Relaxed structures: Na2Ca2AsSb

In Na2Ca2AsSb, every Na atom was replaced by Li or Hg. Each began in the structure of Na2Ca2AsSb, and the atoms and the lattice relaxed within its symmetry.

Hg2Ca2AsSb (P4mm), held on the lattice of Na2Ca2AsSb, relaxed in PBE (VASP):
{"group": "P4mm", "cell": {"a": 5.125, "c": 7.522}, "sites": [["As", "1b", 0.5, 0.5, 0.2339], ["Ca", "2c", 0, 0.5, 0.0293], ["Hg", "1a", 0, 0, 0.3449], ["Hg", "1b", 0.5, 0.5, 0.612], ["Sb", "1a", 0, 0, 0.7506]]}
